LiBa3SrB3N6 (R-3m)

LiBa3SrB3N6 was modelled from LiSr4B3N6 (Im-3m) by replacing 75% of the Sr by Ba in an ordered pattern.

How was it computed?
Structure relaxed by HSE06 in the program VASP. Relaxed separately: r2SCAN (VASP) and the machine-learned potential PET-OMAD-S.

Computing times, on virtual CPUs of a shared Intel Xeon server
Method | k-points | One run
HSE06 (VASP) | 3×3×3 | 6 min on 12 CPUs
r2SCAN (VASP) | 5×5×5 | 4.6 min on 2 CPUs
HSE12s (VASP) | 3×3×3 | 4.2 min on 16 CPUs
PET-OMAD-S | n/a | under 1 s on 1 CPU
One run is the wall time to compute the 14-atom cell from scratch, at fixed geometry with those k-points, plus any analysis of its bands, orbitals and charges, which differs between methods. Semilocal runs correct the energies, forces and stresses of HSE06 (VASP) for a coarse k-mesh, and a single run's time leaves them out.

A machine-learned potential finds that this structure, once disturbed, distorts and gains at least 15 meV per atom. The HSE06 k-mesh is coarse, which can put its gap about 0.05 eV off.

Where are the atoms?
The crystal is trigonal (R-3m). Its primitive cell in POSCAR format:
LiBa3SrB3N6
1.0
-3.8687 3.8687 3.966
3.7714 -3.7714 3.7714
3.966 3.8687 -3.8687
Li B N Ba Sr
1 3 6 3 1
Direct
0 0 0
0 0.5 0.5
0.5 0 0.5
0.5 0.5 0
0 0.3362 0.3182
0 0.6638 0.6818
0.3182 0.982 0.3182
0.6818 0.018 0.6818
0.3182 0.3362 0
0.6818 0.6638 0
0.5 0.5 0.5
0.5 0 0
0 0 0.5
0 0.5 0

What does the calculation predict?
Property | Method and value
Band gap (eV) | HSE06 gives 3.29, r2SCAN gives 2.65
Formation energy (eV/atom) | HSE06 gives −1.088, r2SCAN gives −1.243, PET-OMAD-S gives −1.073
Volume per atom (Å³) | HSE06 gives 16.54, r2SCAN gives 16.59, PET-OMAD-S gives 16.20
Bulk modulus (GPa) | PET-OMAD-S gives 68
Harmonic-mean electron mass (m_e) | HSE06 gives 0.382, r2SCAN gives 0.398

In HSE06 the gap is indirect.

What is known of its stability?
At 0 K, PET-OMAD-S finds it unstable, with imaginary vibration at the zone centre (down to 144i cm⁻¹).